Relaxed structures: IrCuAl4

In IrCuAl4, one Al atom in 16 was replaced by Zn, Ga or Cd. All runs used one cell of 24 atoms, in which the atoms and the lattice relaxed.

Zn substituting for Al in IrCuAl4 (I422), 1 in 16, relaxed in r2SCAN (VASP):
24
Lattice="-5.9956 -0.0083 4.9694 -6.0231 -0.0357 -5.002 -0.0083 -5.9956 4.9694" pbc="T T T"
Cu -6.022 -0.039 -2.521
Al -5.03 -2.05 -1.283
Al -8.044 -1.004 -1.268
Cu -9.023 -3.037 -0.026
Cu -3.006 -3.01 -0.005
Ir -6.007 -0.041 -0.021
Ir -0.036 -0.019 -0.012
Al -8.051 -5.057 1.219
Zn -5.028 -4.012 1.222
Al -0.954 -2.055 1.238
Al -7.01 -2.03 1.222
Al -9.998 -0.999 1.205
Al -3.983 -0.989 1.225
Ir -8.999 -3.033 2.465
Ir -2.99 -2.973 2.489
Cu -6.003 -0.018 2.47
Al -10.025 -5.04 3.722
Al -4.008 -5.011 3.691
Al -6.99 -4.011 3.727
Al -0.971 -3.963 3.71
Al -5.041 -2.046 3.736
Al -8.036 -0.996 3.712
Al -8.049 -5.038 6.208
Al -5.006 -4.006 6.208

Zn substituting for Al in IrCuAl4 (I422), 1 in 16, relaxed in PBEsol (VASP):
24
Lattice="-5.9986 -0.003 4.9638 -6.0271 -0.0315 -4.9976 -0.003 -5.9986 4.9638" pbc="T T T"
Cu -6.026 -0.033 -2.518
Al -5.04 -2.053 -1.275
Al -8.056 -0.991 -1.264
Cu -9.027 -3.031 -0.027
Cu -3.006 -3.009 -0.006
Ir -6.013 -0.032 -0.022
Ir -0.035 -0.019 -0.012
Al -8.053 -5.056 1.218
Zn -5.026 -4.012 1.22
Al -6.988 -2.051 1.22
Al -0.957 -2.051 1.237
Al -10.001 -0.988 1.204
Al -3.982 -0.985 1.222
Ir -9.006 -3.026 2.461
Ir -2.989 -2.973 2.486
Cu -6.007 -0.011 2.466
Al -10.02 -5.041 3.721
Al -4 -5.017 3.683
Al -6.985 -3.998 3.715
Al -0.966 -3.96 3.711
Al -5.046 -2.045 3.727
Al -8.047 -0.982 3.703
Al -8.053 -5.036 6.2
Al -5.011 -3.998 6.201

Ga substituting for Al in IrCuAl4 (I422), 1 in 16, relaxed in r2SCAN (VASP):
24
Lattice="-6.0146 0.0071 4.9483 -6.0393 -0.0175 -4.9775 0.0071 -6.0146 4.9483" pbc="T T T"
Cu -6.036 -0.013 -2.503
Al -5.048 -2.036 -1.279
Al -8.059 -0.998 -1.255
Cu -9.034 -3.026 -0.024
Cu -3.015 -3.013 -0.008
Ir -6.023 -0.016 -0.019
Al -8.076 -5.056 1.212
Ga -5.089 -3.953 1.219
Al -6.983 -2.059 1.219
Al -0.971 -2.039 1.233
Al -10.01 -0.981 1.206
Al -3.986 -0.966 1.225
Ir -9.026 -3.019 2.457
Ir -3.011 -2.994 2.469
Cu -6.016 -0.008 2.462
Al -10.017 -5.049 3.697
Al -3.986 -5.039 3.688
Al -7.006 -3.994 3.716
Al -0.984 -3.988 3.676
Al -5.036 -2.018 3.739
Al -8.044 -0.983 3.693
Ir -0.009 -6.014 4.946
Al -8.054 -5.047 6.179
Al -5.032 -3.985 6.182

Ga substituting for Al in IrCuAl4 (I422), 1 in 16, relaxed in PBEsol (VASP):
24
Lattice="-6.0167 0.0073 4.9507 -6.0392 -0.0151 -4.9773 0.0073 -6.0167 4.9507" pbc="T T T"
Cu -6.035 -0.011 -2.501
Al -5.051 -2.039 -1.271
Al -8.067 -0.988 -1.254
Cu -9.036 -3.024 -0.022
Cu -3.014 -3.014 -0.007
Ir -6.025 -0.012 -0.017
Ir -0.015 -0.002 -0.003
Al -8.076 -5.057 1.216
Ga -5.09 -3.953 1.221
Al -6.982 -2.06 1.221
Al -0.971 -2.04 1.234
Al -10.009 -0.973 1.21
Al -3.985 -0.967 1.226
Ir -9.031 -3.018 2.46
Ir -3.008 -2.996 2.472
Cu -6.018 -0.006 2.464
Al -10.013 -5.053 3.704
Al -3.982 -5.045 3.689
Al -7.003 -3.991 3.713
Al -0.979 -3.986 3.685
Al -5.041 -2.024 3.735
Al -8.054 -0.975 3.696
Al -8.062 -5.05 6.182
Al -5.037 -3.983 6.185

Cd substituting for Al in IrCuAl4 (I422), 1 in 16, relaxed in r2SCAN (VASP):
24
Lattice="-6.0284 -0.0288 4.9848 -6.0657 -0.0662 -5.029 -0.0288 -6.0284 4.9848" pbc="T T T"
Cu -6.064 -0.115 -2.54
Al -5.037 -2.078 -1.305
Al -8.088 -1.041 -1.298
Cu -9.08 -3.11 -0.033
Ir -6.029 -0.072 -0.034
Al -8.128 -5.148 1.215
Cd -5.236 -3.897 1.219
Al -0.921 -2.117 1.241
Al -7.25 -1.883 1.219
Al -10.068 -1.054 1.195
Al -3.985 -1.005 1.222
Ir -9.06 -3.104 2.471
Ir -2.96 -2.989 2.509
Cu -6.022 -0.053 2.47
Al -10.108 -5.128 3.706
Al -4.033 -5.053 3.716
Al -7.055 -4.095 3.742
Al -0.963 -4.01 3.704
Al -8.091 -1.045 3.735
Al -5.056 -2.104 3.762
Cu -9.018 -3.068 4.977
Ir -6.078 -0.106 4.957
Al -8.107 -5.093 6.227
Al -5.009 -4.086 6.225

Cd substituting for Al in IrCuAl4 (I422), 1 in 16, relaxed in PBEsol (VASP):
24
Lattice="-6.0313 -0.0211 4.9724 -6.0685 -0.0583 -5.0164 -0.0211 -6.0313 4.9724" pbc="T T T"
Cu -6.071 -0.104 -2.531
Al -5.057 -2.08 -1.288
Al -8.096 -1.024 -1.282
Cu -9.087 -3.097 -0.032
Ir -6.036 -0.052 -0.032
Al -8.125 -5.137 1.212
Cd -5.207 -3.918 1.216
Al -0.93 -2.106 1.238
Al -7.187 -1.938 1.216
Al -10.072 -1.038 1.194
Al -3.989 -1 1.219
Ir -9.073 -3.089 2.463
Ir -2.958 -2.985 2.503
Cu -6.028 -0.038 2.464
Al -10.096 -5.126 3.703
Al -4.021 -5.06 3.701
Al -7.045 -4.068 3.719
Al -0.961 -4.005 3.712
Al -5.062 -2.095 3.736
Al -8.101 -1.029 3.714
Ir -6.082 -0.099 4.944
Cu -9.021 -3.054 4.962
Al -8.108 -5.085 6.209
Al -5.024 -4.063 6.21
